Relaxed structures: AgCu5P

One point defect at a time was put into AgCu5P: Ag-on-Cu antisite (12-fold site); Cu vacancy (11-fold site). The perfect cell has 28 atoms. Its lattice was held, and the atoms relaxed.

A neutral Ag-on-Cu antisite (12-fold site) in AgCu5P (P4/mmm), 28-atom cell, relaxed in r2SCAN:
{"group": "I4/mmm", "cell": {"a": 7.714, "c": 12.411}, "sites": [["Ag", "2a", 0, 0, 0], ["Ag", "8h", 0.2453, 0.2453, 0.5], ["Cu", "2b", 0, 0, 0.5], ["Cu", "4c", 0, 0.5, 0], ["Cu", "16n", 0, 0.2497, 0.3534], ["Cu", "16n", 0, 0.2538, 0.1472], ["P", "4d", 0, 0.5, 0.25], ["P", "4e", 0, 0, 0.2499]]}

A neutral Ag-on-Cu antisite (12-fold site) in AgCu5P (P4/mmm), 28-atom cell, relaxed in PBEsol:
{"group": "I4/mmm", "cell": {"a": 7.64, "c": 12.407}, "sites": [["Ag", "2a", 0, 0, 0], ["Ag", "8h", 0.2451, 0.2451, 0.5], ["Cu", "2b", 0, 0, 0.5], ["Cu", "4c", 0, 0.5, 0], ["Cu", "16n", 0, 0.2496, 0.3531], ["Cu", "16n", 0, 0.2536, 0.1469], ["P", "4d", 0, 0.5, 0.25], ["P", "4e", 0, 0, 0.2494]]}

A neutral Cu vacancy (11-fold site) in AgCu5P (P4/mmm), 28-atom cell, relaxed in r2SCAN:
27
Lattice="0 7.7145 0 -7.7145 0 0 3.8572 -3.8572 6.2053" pbc="T T T"
Cu -3.857 0.032 0.016
Cu -3.857 3.825 0.016
Ag -5.873 1.929 0.056
Ag -1.841 1.929 0.056
Cu -5.805 -0.038 1.82
Cu -1.909 -0.038 1.82
Cu -3.857 1.929 1.783
Cu -5.805 3.895 1.82
Cu -1.909 3.895 1.82
Cu -3.857 5.786 1.813
Cu 0 5.786 1.793
P -3.857 0.006 3.083
P 0 0.002 3.11
P -3.857 3.852 3.083
P 0 3.855 3.11
Cu 0 1.929 4.329
Cu -3.857 -1.929 4.391
Cu 0 -1.929 4.413
Cu -1.929 -0.016 4.405
Cu 1.929 -0.016 4.405
Cu -3.857 1.929 4.372
Cu -1.929 3.874 4.405
Cu 1.929 3.874 4.405
Cu -3.857 0.05 6.189
Ag -1.897 1.929 6.183
Ag 1.897 1.929 6.183
Cu -3.857 3.807 6.189

A neutral Cu vacancy (11-fold site) in AgCu5P (P4/mmm), 28-atom cell, relaxed in PBEsol:
27
Lattice="0 7.6402 0 -7.6402 0 0 3.8201 -3.8201 6.2034" pbc="T T T"
Cu -3.82 0.035 0.011
Cu -3.82 3.785 0.011
Ag -5.806 1.91 0.051
Ag -1.835 1.91 0.051
Cu -5.738 -0.034 1.818
Cu -1.902 -0.034 1.818
Cu -3.82 1.91 1.795
Cu -5.738 3.854 1.818
Cu -1.902 3.854 1.818
Cu -3.82 5.73 1.816
Cu 0 5.73 1.797
P -3.82 0.005 3.097
P 0 0.022 3.082
P -3.82 3.815 3.097
P 0 3.798 3.082
Cu 0 1.91 4.346
Cu -3.82 -1.91 4.396
Cu 0 -1.91 4.386
Cu -1.901 -0.014 4.399
Cu 1.901 -0.014 4.399
Cu -3.82 1.91 4.382
Cu -1.901 3.834 4.399
Cu 1.901 3.834 4.399
Cu -3.82 0.038 6.199
Ag -1.883 1.91 6.185
Ag 1.883 1.91 6.185
Cu -3.82 3.782 6.199
